Crystal record: Pr2Fe12Si7 (P-6)

The starting structure is that of Er2Mn12P7 (P-6), with Er replaced by Pr, Mn replaced by Fe, and P replaced by Si.

VASP relaxed the atoms and the lattice in PBE, with PBE PAW potentials (Si, Fe_pv, Pr_3), a 520 eV cutoff, Gaussian smearing of 0.1 eV and 3×3×7 k-points along the computed cell's own vectors. The spins are collinear and spin–orbit coupling is left out, so no moment has an orbital part. An atom's moment is the part within a sphere round it, so the atoms' moments needn't add up to the cell's. In a test, such moments on V to Ni lay typically 0.2 to 0.4 μB from measured ordered moments. In a test, a search of spin orders like the one below ended with antiparallel spins for three in four known antiferromagnets, and with parallel ones for seven in eight ferromagnets.

Computing times, on virtual CPUs of a shared server
Method | k-points | Work | Runs | Total CPU time
PBE (VASP) | 3×3×7 | 1 cell of 21 atoms, relaxed | 8 | 19 h
A total includes any relaxation, mostly from another method's geometry, and further runs for band edges, spin states, other properties or references, whose cells and meshes can differ.

The 4f electrons of Pr are frozen in the core, as in Pr³⁺, so no computed moment includes theirs. By Hund's rules the free ion has 3.2 μB, from spin and orbit together, and a crystal's field can lower that. The PBE formation energy is against the pure elements, each relaxed by the same method, and has no fitted corrections. In a test on known compounds, such values lay typically 0.05 eV per atom from measured enthalpies, and over 0.18 in one case of ten. It doesn't show whether the crystal is stable against other compounds.

Property | Method and value
Net spin moment of the 21-atom cell, without the 4f electrons of Pr | PBE gives 16.94 μB
Formation energy | PBE gives −0.358 eV/atom
Volume | PBE gives 13.39 Å³ per atom

In PBE the state given has parallel spins, and no gap or one of under 0.1 eV. Its spins started with sizes of 3 μB on Fe. The crystal was first relaxed from a start with parallel spins, and two other patterns of signs were then tried at that geometry. The first state is the one given. The nearest other had antiparallel spins that don't cancel, with a net moment of 7.72 μB for this cell, and lay 14 meV per atom of Fe above it. An order that wasn't tried may lie lower. The relaxation kept the symmetry of the atoms and their starting spins. Any distortions of under 0.02 Å were then averaged out.

The crystal is hexagonal (P-6). Its 21-atom cell in POSCAR format:
Pr2Fe12Si7
1.0
9.1967 0 0
-4.5984 7.9646 0
0 0 3.8383
Si Fe Pr
7 12 2
Direct
0.4694 0.4299 0
0.5701 0.0395 0
0.9605 0.5306 0
0.033 0.2724 0.5
0.7276 0.7606 0.5
0.2394 0.967 0.5
0.3333 0.6667 0
0.7674 0.6358 0
0.3642 0.1316 0
0.8684 0.2326 0
0.197 0.3822 0
0.6178 0.8148 0
0.1852 0.803 0
0.2918 0.2584 0.5
0.7416 0.0335 0.5
0.9665 0.7082 0.5
0.4356 0.5719 0.5
0.4281 0.8637 0.5
0.1363 0.5644 0.5
0 0 0
0.6667 0.3333 0.5

Spin moments in μB, without the 4f electrons of Pr, in the same order of atoms:
PBE: −0.06 −0.06 −0.06 −0.06 −0.06 −0.06 −0.07 1.73 1.73 1.73 1.13 1.13 1.13 2.00 2.00 2.00 1.23 1.23 1.23 −0.14 −0.09